PbGe4 (I-4m2)

PbGe4 was derived from PbSn4 (I-4m2; itself made from Sn by substitution) by replacing Sn by Ge.

We optimised the atoms and lattice with plane-wave PBEsol in our DFT code, keeping the symmetry. For comparison we relaxed it with the machine-learned potential MACE-MPA-0.

Computing times, on virtual CPUs of a shared Intel Xeon (Granite Rapids) server
Method | k-points | One run
PBEsol (our DFT code) | 7×7×7 | 3.9 min on 1 CPU
r2SCAN (VASP) | 7×7×7 | not given
MACE-MPA-0 | n/a | under 1 s on 1 CPU
One run is the wall time to compute the 10-atom cell from scratch, at fixed geometry with those k-points, plus any analysis of its bands, orbitals and charges, which differs between methods.

The density of states is a broadened average over interpolated bands, and can be 20% or more from the value at the Fermi level itself. The orbitals' densities at the program's own Fermi level add up to more than the PBEsol density of states. Two such values in three are over 10% too low, and some by half.

Property | PBEsol | MACE-MPA-0
Formation energy (eV/atom) | 0.162 | 0.142
Volume per atom (Å³) | 26.17 | 26.63
Bulk modulus (GPa) | n/a | 49
Density of states at E_F (states/eV per atom) | 0.12 | n/a

It has no band gap in PBEsol.

At 0 K, MACE-MPA-0 finds no imaginary vibration in a supercell of 40 atoms. In PBEsol it is unstable against its elements.

Tetragonal, I-4m2 (No. 119), with a = 4.179 Å, c = 29.977 Å
Ge 4e (0, 0, 0.2958), 4e (0, 0, 0.0916), 4f (1/2, 0, 0.0461), 2b (0, 0, 1/2), 2d (1/2, 0, 1/4)
Pb 4f (0, 1/2, 0.1480)